Relaxed structures: GeSi3C

In GeSi3C, one C atom in 6 (next to 3 Ge and 1 Si) was replaced by B, O or S. All runs used one cell of 30 atoms, in which the atoms and the lattice relaxed.

GeSi3C (P1), relaxed in PBEsol:
30
Lattice="-1.3847 -3.5462 4.9052 1.3844 -7.0925 -4.9053 9.2866 1.7734 -0.0169" pbc="T T T"
Ge 8.695 -5.319 -4.393
Si 6.499 -5.319 -3.507
Si 3.028 -7.092 -2.936
Si 0.745 -7.093 -2.411
Si 0.745 -3.547 -2.411
Ge 6.134 -7.092 -2.045
Ge 6.134 -3.546 -2.045
C 4.198 -7.093 -1.43
C 4.198 -3.547 -1.43
Si 9.298 -7.093 -1.153
Si 9.298 -3.546 -1.153
Si 9.298 0 -1.153
C 7.498 -7.092 -0.569
C 7.498 -3.546 -0.569
C 7.498 0 -0.569
Si 3.817 -8.866 -0.523
Si 3.817 -5.319 -0.523
Si 3.818 -1.773 -0.523
Si 1.711 -8.865 0.488
Si 1.712 -5.319 0.489
Ge 7.311 -5.319 0.513
Si 1.712 -1.773 0.489
Ge 7.311 -1.773 0.513
Si 5.114 -5.319 1.398
Si 5.114 -1.773 1.398
Si 1.644 -7.092 1.969
Si 1.644 -3.546 1.969
Si -0.64 -3.547 2.494
Ge 4.749 -3.546 2.86
C 2.813 -3.546 3.475

B substituting for C (next to 3 Ge and 1 Si) in GeSi3C (P1), 1 in 6, relaxed in PBEsol:
30
Lattice="-1.4073 -3.4933 4.9791 1.4074 -6.9886 -4.9805 9.3469 1.7468 -0.0429" pbc="T T T"
Ge 8.757 -5.281 -4.455
Si 6.555 -5.281 -3.596
Si 3.028 -6.974 -2.972
Si 0.76 -7.014 -2.465
Si 0.754 -3.465 -2.456
Ge 6.121 -6.989 -2.064
Ge 6.186 -3.502 -2.09
C 4.186 -6.985 -1.476
C 4.23 -3.499 -1.486
Si 9.409 -7.005 -1.175
Si 9.353 -3.496 -1.195
Si 9.366 0.013 -1.157
B 7.526 -6.996 -0.581
C 7.55 -3.467 -0.603
C 7.556 -0.019 -0.595
Si 3.85 -8.719 -0.532
Si 3.843 -5.245 -0.542
Si 3.845 -1.758 -0.548
Si 1.751 -8.743 0.47
Si 1.726 -5.242 0.462
Ge 7.361 -5.205 0.508
Si 1.733 -1.735 0.486
Ge 7.356 -1.746 0.5
Si 5.158 -5.216 1.389
Si 5.137 -1.731 1.377
Si 1.636 -6.994 1.995
Si 1.662 -3.502 1.997
Si -0.618 -3.498 2.504
Ge 4.768 -3.485 2.916
C 2.825 -3.488 3.515

O substituting for C (next to 3 Ge and 1 Si) in GeSi3C (P1), 1 in 6, relaxed in PBEsol:
30
Lattice="-1.2942 -3.6341 4.8685 1.4326 -7.2056 -4.784 9.1906 1.6862 0.0324" pbc="T T T"
Ge 8.927 -5.722 -4.237
Si 6.645 -5.381 -3.509
Si 2.977 -7.292 -2.778
Si 0.827 -3.695 -2.456
Si 0.717 -7.517 -2.108
Ge 6.043 -7.139 -2.1
Ge 6.176 -3.635 -2.006
C 4.24 -3.64 -1.388
C 4.209 -7.247 -1.329
Si 9.294 -3.789 -1.131
Si 9.276 -0.238 -1.13
Si 8.981 -7.592 -0.699
O 7.406 -6.686 -0.707
Si 3.838 -5.427 -0.492
C 7.517 -3.597 -0.514
C 7.496 -0.249 -0.505
Si 3.894 -9.08 -0.421
Si 3.843 -1.856 -0.436
Si 1.748 -5.437 0.525
Si 1.73 -1.887 0.542
Si 1.761 -9.154 0.585
Ge 7.291 -5.231 0.589
Ge 7.344 -1.909 0.603
Si 5.114 -5.434 1.433
Si 5.162 -1.88 1.521
Si 1.808 -7.282 1.944
Si 1.683 -3.672 2.035
Si -0.596 -3.616 2.605
Ge 4.8 -3.694 2.946
C 2.872 -3.697 3.525

S substituting for C (next to 3 Ge and 1 Si) in GeSi3C (P1), 1 in 6, relaxed in PBEsol:
30
Lattice="-1.3627 -3.7171 4.8368 1.3613 -7.4308 -4.8336 9.315 1.8586 0.0332" pbc="T T T"
Ge 8.662 -6.018 -4.16
Si 6.465 -5.56 -3.421
Si 2.974 -7.465 -2.868
Si 0.792 -3.655 -2.373
Si 0.702 -7.432 -2.312
Ge 5.9 -7.458 -2.205
Ge 6.177 -3.649 -2.047
C 4.119 -7.46 -1.359
C 4.235 -3.659 -1.432
Si 9.341 -3.646 -1.154
Si 9.562 -7.469 -1.068
Si 9.342 -0.03 -1.056
Si 3.847 -5.533 -0.6
C 7.543 -3.548 -0.563
Si 3.828 -9.317 -0.536
Si 3.829 -1.871 -0.532
C 7.518 -0.147 -0.527
S 7.448 -7.45 -0.371
Si 1.755 -5.536 0.456
Si 1.73 -1.878 0.548
Ge 7.33 -1.857 0.545
Si 1.799 -9.308 0.624
Ge 7.34 -5.126 0.63
Si 5.117 -5.515 1.353
Si 5.115 -1.931 1.413
Si 1.711 -7.374 1.901
Si 1.665 -3.74 1.957
Si -0.632 -3.779 2.484
Ge 4.739 -3.756 2.858
C 2.817 -3.745 3.48
